Relaxed structures: AuAlS2

The amount of Cd in AuAlS2 was varied, by putting it in place of one Au atom in cells of 32 and 16 atoms. In each cell the atoms and the lattice relaxed.

Cd substituting for Au in AuAlS2 (P63/mmc), 12.5% Cd, relaxed in PBE (VASP):
32
Lattice="7.1532 -0.0049 0 -3.5808 6.2031 0 0 0 14.4002" pbc="T T T"
Al 1.787 3.036 0.014
Al 5.364 3.077 0.002
Al -0.004 6.181 0.021
Al 3.577 6.178 0.018
S -0.015 2.046 1.282
S 3.593 2.042 1.282
S -1.792 5.139 1.283
S 1.787 5.125 1.27
Au -0.04 2.082 3.593
Au 3.621 2.08 3.593
Au -1.797 5.098 3.593
Au 1.791 5.108 3.593
S -0.015 2.046 5.903
S 3.593 2.042 5.903
S -1.792 5.139 5.902
S 1.787 5.125 5.915
Al 1.787 3.036 7.171
Al 5.364 3.077 7.183
Al -0.004 6.181 7.164
Al 3.577 6.178 7.167
S 1.792 0.979 8.436
S 5.369 1.005 8.47
S -0.015 4.118 8.462
S 3.584 4.108 8.464
Au 5.379 1.027 10.793
Cd 1.745 1.956 10.793
Au -0.081 4.083 10.793
Au 3.631 4.06 10.793
S 1.792 0.979 13.149
S 5.369 1.005 13.115
S -0.015 4.118 13.123
S 3.584 4.108 13.122

Cd substituting for Au in AuAlS2 (P63/mmc), 25% Cd, relaxed in PBE (VASP):
16
Lattice="3.5599 0 0 -1.78 3.083 0 0 0 29.4808" pbc="T T T"
S 0 2.055 1.179
Au 0 2.055 3.495
S 0 2.055 5.808
Al 0 0 7.087
S 1.78 1.028 8.377
Cd 1.78 1.028 11.055
S 1.78 1.028 13.734
Al 0 0 15.024
S 0 2.055 16.303
Au 0 2.055 18.616
S 0 2.055 20.931
Al 0 0 22.208
S 1.78 1.028 23.483
Au 1.78 1.028 25.796
S 1.78 1.028 28.109
Al 0 0 29.384
